Orthorhombic BaCaCdAsBi from first principles

The starting structure is a calculated one from the Open Quantum Materials Database.

Method
The geometry is from r2SCAN (VASP, 520 eV cutoff) under symmetry constraints. Single-point runs followed with the hybrid HSE06 (VASP). Values from PBEsol (Quantum ESPRESSO) and the machine-learned potential PET-OMAD-S follow a separate relaxation.

Computing times, on virtual CPUs of a shared Intel Xeon server
Method | k-points | One run
r2SCAN (VASP) | 5×4×5 | not given
r2SCAN (GPAW) | 5×4×5 | 21 min on 8 CPUs
PBEsol (Quantum ESPRESSO) | 5×4×5 | not given
HSE06 (VASP) | 3×2×3 | not given
PET-OMAD-S | n/a | under 1 s on 1 CPU
One run is the wall time to compute the 10-atom cell from scratch, at fixed geometry with those k-points, plus any analysis of its bands, orbitals and charges, which differs between methods.

Spin-orbit coupling is left out of the properties listed below, though the crystal holds Bi.

Structure
The crystal is orthorhombic (Cmc21). Its primitive cell in POSCAR format:
BaCaCdAsBi
1.0
4.6135 0 0
0 0 7.3293
2.3068 -9.4056 0
Ca As Cd Ba Bi
2 2 2 2 2
Direct
0.0197 0.7969 0.9606
0.9803 0.2969 0.0394
0.4469 0.0106 0.1063
0.5531 0.5106 0.8937
0.4109 0.6367 0.1783
0.5891 0.1367 0.8217
0.1874 0.5015 0.6252
0.8126 0.0015 0.3748
0.1688 0.0108 0.6623
0.8312 0.5108 0.3377

Properties
Band gap (eV): r2SCAN gives 0.63, HSE06 gives 0.81, PBEsol gives 0.20
Formation energy (eV/atom): r2SCAN gives −1.046, PBEsol gives −0.876, PET-OMAD-S gives −0.874
Volume per atom (Å³): r2SCAN gives 31.80, PBEsol gives 30.60, PET-OMAD-S gives 30.58
Bulk modulus (GPa): PET-OMAD-S gives 37
Harmonic-mean electron mass (m_e): r2SCAN gives 0.116
Harmonic-mean hole mass (m_e): r2SCAN gives 0.16

In r2SCAN the gap is direct; the valence edge is mainly Bi p and As p.

Stability
At 0 K, PET-OMAD-S finds no imaginary vibration in a supercell of 40 atoms.